Relaxed structures: Ga6Se3S2

In Ga6Se3S2, a fraction x of the Se atoms was replaced by Te. Every composition used one cell of 22 atoms with 6 of these sites, and the atoms and the lattice relaxed.

Ga6Se3S2 (C2/m), relaxed in PBEsol (GPAW):
{"group": "C2/m", "cell": {"a": 6.522, "b": 3.751, "c": 17.523, "beta": 97.18}, "sites": [["Ga", "4i", 0.0936, 0, 0.2788], ["Ga", "4i", 0.1361, 0.5, 0.9072], ["Ga", "4i", 0.182, 0, 0.5501], ["S", "4i", 0.0446, 0.5, 0.6316], ["Se", "2a", 0, 0, 0], ["Se", "4i", 0.2255, 0.5, 0.1791]]}

Ga6Te3S2 (C2/m), relaxed in PBEsol (GPAW):
{"group": "C2/m", "cell": {"a": 6.831, "b": 3.951, "c": 17.863, "beta": 97.69}, "sites": [["Ga", "4i", 0.0989, 0, 0.2958], ["Ga", "4i", 0.1347, 0.5, 0.9012], ["Ga", "4i", 0.1825, 0, 0.5464], ["S", "4i", 0.0436, 0.5, 0.6236], ["Te", "2a", 0, 0, 0], ["Te", "4i", 0.2289, 0.5, 0.1905]]}
